Ti2Ir (I4/mcm)

Ti2Ir was modelled from Zr2Ir (I4/mcm) by replacing Zr by Ti.

Method
VASP relaxed the cell in r2SCAN, with PBE PAW potentials (Ti_sv, Ir), a 450 eV cutoff, Gaussian smearing of 0.1 eV. That geometry also served for PBEsol+SOC (GPAW). A copy was also relaxed with PBEsol (VASP) and the machine-learned potential PET-OMAD-S.

Computing times, on virtual CPUs of a shared Intel Xeon server
Method | k-points | One run
r2SCAN (VASP) | 9×9×9 | not given
r2SCAN (GPAW) | 9×9×9 | 3.4 min on 8 CPUs
PBEsol (VASP) | 9×9×9 | not given
PBEsol+SOC (GPAW) | 9×9×9 | 3.3 min on 4 CPUs
r2SCAN+rVV10 (VASP) | 9×9×9 | not given
PET-OMAD-S | n/a | under 1 s on 1 CPU
One run is the wall time to compute the 6-atom cell from scratch, at fixed geometry with those k-points, plus any analysis of its bands, orbitals and charges, which differs between methods.

The density of states is a broadened average over interpolated bands, and can be 20% or more from the value at the Fermi level itself.

Structure
The crystal is tetragonal (I4/mcm). Its primitive cell in extended XYZ format, in Å:
6
Lattice="-3.034 3.034 2.7669 3.034 -3.034 2.7669 3.034 3.034 -2.7669" pbc="T T T"
Ti 1.062 4.096 0
Ti 1.972 -1.062 2.767
Ti 1.062 1.972 2.767
Ti 1.972 1.062 0
Ir 0 0 4.15
Ir 0 0 1.383

Stability
At 0 K, PET-OMAD-S finds no imaginary vibration in a supercell of 48 atoms.

Properties
Property | r2SCAN | PBEsol | PBEsol+SOC | PET-OMAD-S
Formation energy (eV/atom) | −0.656 | −0.559 | n/a | −0.563
Volume per atom (Å³) | 16.98 | 16.46 | n/a | 16.39
Bulk modulus (GPa) | n/a | n/a | n/a | 142
Density of states at E_F (states/eV per atom) | 1.08 | 1.38 | 1.34 | n/a

It has no band gap in r2SCAN, and the states at the Fermi level are mainly Ti d.